Relaxed structures: Mo4S7Te

The amount of Fe in Mo4S7Te was varied, by putting it in place of one Mo atom (site 1 of 4) in cells of 24 and 12 atoms. In each cell the atoms and the lattice relaxed.

Mo4S7Te (Pm), relaxed in PBE+D3(BJ) (GPAW):
{"group": "Pm", "cell": {"a": 5.504, "b": 3.189, "c": 12.401, "beta": 90.06}, "sites": [["Mo", "1a", 0.3287, 0, 0.2387], ["Mo", "1a", 0.6659, 0, 0.7555], ["Mo", "1b", 0.1667, 0.5, 0.7561], ["Mo", "1b", 0.839, 0.5, 0.2378], ["S", "1a", 0.3308, 0, 0.6302], ["S", "1a", 0.3336, 0, 0.8814], ["S", "1a", 0.6659, 0, 0.1162], ["S", "1b", 0.1672, 0.5, 0.3644], ["S", "1b", 0.1686, 0.5, 0.112], ["S", "1b", 0.8325, 0.5, 0.8812], ["S", "1b", 0.8341, 0.5, 0.6307], ["Te", "1a", 0.6671, 0, 0.3957]]}

Fe substituting for Mo (site 1 of 4) in Mo4S7Te (Pm), 25% Fe, spin-polarized, relaxed in PBE+D3(BJ) (GPAW):
12
Lattice="0 -3.1442 0 -5.5089 0 -0.0326 -0.0731 0 -12.3078" pbc="T T T"
S -4.701 -1.572 -11.002
S -1.827 0 -10.67
Fe -0.817 -1.572 -9.416
Mo -3.895 0 -9.417
S -4.7 -1.572 -7.828
Te -1.906 0 -7.535
S -0.906 -1.572 -4.578
S -3.676 0 -4.602
Mo -4.598 -1.572 -3.036
Mo -1.846 0 -3.031
S -0.939 -1.572 -1.456
S -3.68 0 -1.472
